Computed properties of MgCdSi2Sb3P (P1)

This crystal was derived from MgCdSi2P4 (I-4) by replacing 75% of the P by Sb in an ordered pattern.

r2SCAN: meta-GGA DFT (our DFT code), gave the structure
HSE06: hybrid DFT (VASP), at the r2SCAN geometry
PBEsol: plane-wave DFT (our DFT code), relaxed for itself
HISS+SOC: hybrid DFT (our DFT code), at the r2SCAN geometry

Computing times, on virtual CPUs of a shared AMD EPYC server
Method | k-points | One run
r2SCAN (our DFT code) | 6×6×6 | 2.1 min on 2 CPUs
PBEsol (our DFT code) | 6×6×6 | 2.4 min on 1 CPU
HISS+SOC (our DFT code) | 4×4×4 | 7.4 min on 8 CPUs
HSE06 (VASP) | 4×4×4 | not given
One run is the wall time to compute the 8-atom cell from scratch, at fixed geometry with those k-points, plus any analysis of its bands, orbitals and charges, which differs between methods.

The formation energy's elemental references include orthorhombic P. HISS is a doubly range-separated hybrid on PBE, with exact exchange only at middle range.

The crystal is triclinic (P1). Its primitive cell in fractional coordinates:
a, b, c = 7.173, 7.309, 7.166 Å; α, β, γ = 129.82°, 128.25°, 74.72°
Mg 0.9877 0.0337 0.9956
Si 0.5236 0.4862 0.9978
Si 0.7609 0.2608 0.5361
Sb 0.4119 0.8736 0.0421
Sb 0.1277 0.1502 0.5253
Sb 0.6334 0.5985 0.4816
P 0.8335 0.3744 0.9592
Cd 0.2214 0.7226 0.4623

Mg has 1 P at 2.55 and 3 Sb at 2.78 to 2.85 Å; Cd has 1 P at 2.60 and 3 Sb at 2.80 to 2.87 Å; Si has 1 P at 2.28 and 3 Sb at 2.57 to 2.60 Å.

Property | Method and value
Band gap (eV) | r2SCAN gives 1.07, HSE06 gives 1.34, PBEsol gives 0.73, HISS+SOC gives 1.46
Formation energy (eV/atom) | r2SCAN gives −0.119, PBEsol gives −0.035
Volume per atom (Å³) | r2SCAN gives 27.63, PBEsol gives 27.20
Bulk modulus (GPa) | PBEsol gives 54
Harmonic-mean hole mass (m_e) | r2SCAN gives 0.20, PBEsol gives 0.18
Shear modulus (GPa) | PBEsol gives 24

In r2SCAN the gap is direct; the valence edge is mainly Sb p and P p.

At 0 K, r2SCAN finds no imaginary vibration at the zone centre. Its r2SCAN energy of mixing from MgCdSi2P4 and MgCdSi2Sb4 in the I-4 structure is +24 meV/atom.